Relaxed structures: CuAs2O6

A uniaxial stress strained CuAs2O6 along [010]. Positive strain is tensile. The atoms and the rest of the lattice relaxed, so that the only stress is the imposed one.

CuAs2O6 (P-1), spin-polarized, relaxed in HSE06+D3 (VASP):
{"group": "P-1", "cell": {"a": 4.682, "b": 5.106, "c": 5.422, "alpha": 82.86, "beta": 88.37, "gamma": 81.46}, "sites": [["As", "2i", 0.0728, 0.7173, 0.5796], ["Cu", "1a", 0, 0, 0], ["O", "2i", 0.1743, 0.9419, 0.3372], ["O", "2i", 0.2046, 0.7016, 0.8652], ["O", "2i", 0.2461, 0.4057, 0.4795]]}

CuAs2O6 (P-1), spin-polarized, relaxed in rev-vdW-DF2 (VASP):
{"group": "P-1", "cell": {"a": 4.609, "b": 5.183, "c": 5.375, "alpha": 80.39, "beta": 85.8, "gamma": 81.18}, "sites": [["As", "2i", 0.0741, 0.7138, 0.5834], ["Cu", "1a", 0, 0, 0], ["O", "2i", 0.1896, 0.9488, 0.3285], ["O", "2i", 0.2055, 0.6949, 0.8755], ["O", "2i", 0.256, 0.4014, 0.4837]]}

CuAs2O6 (P-1), spin-polarized, relaxed in r2SCAN+D3(BJ) (VASP):
{"group": "P-1", "cell": {"a": 4.553, "b": 5.12, "c": 5.318, "alpha": 80.54, "beta": 85.86, "gamma": 81.62}, "sites": [["As", "2i", 0.0764, 0.7135, 0.582], ["Cu", "1a", 0, 0, 0], ["O", "2i", 0.1889, 0.9476, 0.3299], ["O", "2i", 0.2058, 0.6956, 0.8729], ["O", "2i", 0.2539, 0.4025, 0.482]]}

CuAs2O6 (P-1), -0.8% uniaxial strain along [010], spin-polarized, relaxed in HSE06+D3 (VASP):
{"group": "P-1", "cell": {"a": 4.692, "b": 5.064, "c": 5.439, "alpha": 82.77, "beta": 88.32, "gamma": 81.34}, "sites": [["As", "2i", 0.072, 0.7176, 0.5812], ["Cu", "1a", 0, 0, 0], ["O", "2i", 0.1731, 0.9427, 0.3372], ["O", "2i", 0.2055, 0.6998, 0.8656], ["O", "2i", 0.246, 0.4052, 0.4794]]}

CuAs2O6 (P-1), -0.8% uniaxial strain along [010], spin-polarized, relaxed in rev-vdW-DF2 (VASP):
{"group": "P-1", "cell": {"a": 4.619, "b": 5.14, "c": 5.388, "alpha": 80.19, "beta": 85.74, "gamma": 81.17}, "sites": [["As", "2i", 0.0735, 0.7137, 0.5852], ["Cu", "1a", 0, 0, 0], ["O", "2i", 0.1885, 0.9501, 0.3283], ["O", "2i", 0.207, 0.6933, 0.8759], ["O", "2i", 0.2557, 0.4008, 0.4841]]}

CuAs2O6 (P-1), -0.8% uniaxial strain along [010], spin-polarized, relaxed in r2SCAN+D3(BJ) (VASP):
{"group": "P-1", "cell": {"a": 4.564, "b": 5.078, "c": 5.334, "alpha": 80.4, "beta": 85.84, "gamma": 81.51}, "sites": [["As", "2i", 0.0753, 0.7137, 0.5838], ["Cu", "1a", 0, 0, 0], ["O", "2i", 0.1875, 0.9487, 0.3299], ["O", "2i", 0.2072, 0.6938, 0.8733], ["O", "2i", 0.2537, 0.402, 0.4822]]}

CuAs2O6 (P-1), -1.6% uniaxial strain along [010], spin-polarized, relaxed in HSE06+D3 (VASP):
{"group": "P-1", "cell": {"a": 4.7, "b": 5.023, "c": 5.457, "alpha": 82.7, "beta": 88.26, "gamma": 81.25}, "sites": [["As", "2i", 0.0717, 0.7177, 0.5827], ["Cu", "1a", 0, 0, 0], ["O", "2i", 0.1719, 0.9433, 0.3371], ["O", "2i", 0.2066, 0.698, 0.8657], ["O", "2i", 0.2459, 0.4044, 0.4794]]}

CuAs2O6 (P-1), -1.6% uniaxial strain along [010], spin-polarized, relaxed in rev-vdW-DF2 (VASP):
{"group": "P-1", "cell": {"a": 4.627, "b": 5.099, "c": 5.401, "alpha": 79.98, "beta": 85.66, "gamma": 81.14}, "sites": [["As", "2i", 0.0733, 0.7135, 0.5868], ["Cu", "1a", 0, 0, 0], ["O", "2i", 0.1876, 0.951, 0.328], ["O", "2i", 0.2085, 0.6917, 0.8762], ["O", "2i", 0.2554, 0.3999, 0.4844]]}

CuAs2O6 (P-1), -1.6% uniaxial strain along [010], spin-polarized, relaxed in r2SCAN+D3(BJ) (VASP):
{"group": "P-1", "cell": {"a": 4.572, "b": 5.037, "c": 5.348, "alpha": 80.22, "beta": 85.8, "gamma": 81.45}, "sites": [["As", "2i", 0.0746, 0.7136, 0.5855], ["Cu", "1a", 0, 0, 0], ["O", "2i", 0.1864, 0.9498, 0.3298], ["O", "2i", 0.2085, 0.6921, 0.8738], ["O", "2i", 0.2535, 0.4012, 0.4827]]}

CuAs2O6 (P-1), -2.4% uniaxial strain along [010], spin-polarized, relaxed in HSE06+D3 (VASP):
{"group": "P-1", "cell": {"a": 4.706, "b": 4.981, "c": 5.472, "alpha": 82.56, "beta": 88.15, "gamma": 81.15}, "sites": [["As", "2i", 0.0716, 0.7175, 0.5841], ["Cu", "1a", 0, 0, 0], ["O", "2i", 0.171, 0.9438, 0.3367], ["O", "2i", 0.2076, 0.6961, 0.866], ["O", "2i", 0.2459, 0.4033, 0.4796]]}

CuAs2O6 (P-1), -2.4% uniaxial strain along [010], spin-polarized, relaxed in rev-vdW-DF2 (VASP):
{"group": "P-1", "cell": {"a": 4.635, "b": 5.058, "c": 5.413, "alpha": 79.74, "beta": 85.55, "gamma": 81.11}, "sites": [["As", "2i", 0.0732, 0.7131, 0.5884], ["Cu", "1a", 0, 0, 0], ["O", "2i", 0.1868, 0.9519, 0.3276], ["O", "2i", 0.21, 0.69, 0.8766], ["O", "2i", 0.2552, 0.3988, 0.485]]}

CuAs2O6 (P-1), -2.4% uniaxial strain along [010], spin-polarized, relaxed in r2SCAN+D3(BJ) (VASP):
{"group": "P-1", "cell": {"a": 4.581, "b": 4.996, "c": 5.361, "alpha": 80.01, "beta": 85.69, "gamma": 81.4}, "sites": [["As", "2i", 0.0743, 0.7134, 0.5871], ["Cu", "1a", 0, 0, 0], ["O", "2i", 0.1854, 0.9507, 0.3295], ["O", "2i", 0.2099, 0.6904, 0.8741], ["O", "2i", 0.2533, 0.4003, 0.4831]]}

CuAs2O6 (P-1), -2.4% uniaxial strain along [010], other dimensions held, spin-polarized, relaxed in HSE06+D3 (VASP):
{"group": "P-1", "cell": {"a": 4.678, "b": 4.984, "c": 5.419, "alpha": 83.05, "beta": 88.46, "gamma": 81.76}, "sites": [["As", "2i", 0.0742, 0.7182, 0.5831], ["Cu", "1a", 0, 0, 0], ["O", "2i", 0.1729, 0.9454, 0.3362], ["O", "2i", 0.2123, 0.6995, 0.8668], ["O", "2i", 0.2464, 0.4054, 0.4773]]}

CuAs2O6 (P-1), -2.4% uniaxial strain along [010], other dimensions held, spin-polarized, relaxed in rev-vdW-DF2 (VASP):
{"group": "P-1", "cell": {"a": 4.608, "b": 5.059, "c": 5.371, "alpha": 80.58, "beta": 85.84, "gamma": 81.39}, "sites": [["As", "2i", 0.0758, 0.7141, 0.5868], ["Cu", "1a", 0, 0, 0], ["O", "2i", 0.1884, 0.952, 0.3274], ["O", "2i", 0.2133, 0.692, 0.8769], ["O", "2i", 0.2562, 0.3999, 0.4821]]}

CuAs2O6 (P-1), -2.4% uniaxial strain along [010], other dimensions held, spin-polarized, relaxed in r2SCAN+D3(BJ) (VASP):
{"group": "P-1", "cell": {"a": 4.55, "b": 4.998, "c": 5.314, "alpha": 80.72, "beta": 85.94, "gamma": 81.83}, "sites": [["As", "2i", 0.0771, 0.7143, 0.5857], ["Cu", "1a", 0, 0, 0], ["O", "2i", 0.1875, 0.9514, 0.3291], ["O", "2i", 0.2134, 0.6927, 0.8747], ["O", "2i", 0.2543, 0.4017, 0.4806]]}
